Crystal record: GeCSi3 (Cm)

GeCSi3 was modelled from Ge2Si3 (Cm; itself made from Si by substitution) by replacing 50% of the Ge by C in an ordered pattern.

The geometry is from PBEsol (GPAW, 500 eV cutoff) under symmetry constraints. Values from the machine-learned potential SevenNet-0 follow a separate relaxation.

Computing times, on virtual CPUs of a shared server
Method | k-points | One run
PBEsol (GPAW) | 8×8×8 | 3.5 min on 8 CPUs
SevenNet-0 | n/a | under 1 s on 1 CPU
One run is the wall time to compute the 10-atom cell from scratch, at fixed geometry with those k-points, plus any analysis of its bands, orbitals and charges, which differs between methods.

The density of states is a broadened average over interpolated bands, and can be 20% or more from the value at the Fermi level itself. The formation energy's elemental references include diamond-cubic C.

Formation energy (eV/atom): PBEsol gives 0.222, SevenNet-0 gives 0.257
Volume per atom (Å³): PBEsol gives 16.26, SevenNet-0 gives 16.34
Bulk modulus (GPa): SevenNet-0 gives 88
Density of states within 0.4 eV of E_F (states/eV per atom): PBEsol gives 0.09

It has no band gap in PBEsol. The tight-binding model GFN1-xTB disagrees on the volume per atom, giving 17.65 Å³.

At 0 K, SevenNet-0 finds no imaginary vibration in a supercell of 80 atoms. In PBEsol it is unstable against its elements.

The crystal is monoclinic (Cm). Its primitive cell in fractional coordinates:
a, b, c = 3.557, 6.258, 8 Å; α, β, γ = 74.75°, 77.16°, 73.49°
Si 0.8389 0.7983 0.5239
Si 0.2114 0.8993 0.6778
Si 0.82 0.0913 0.2686
Si 0.1931 0.6608 0.953
Si 0.0002 0.2658 0.7338
Si 0.3965 0.2841 0.9229
Ge 0.5873 0.4405 0.3848
Ge 0.565 0.7486 0.1214
C 0.9997 0.4831 0.5175
C 0.3879 0.0781 0.1462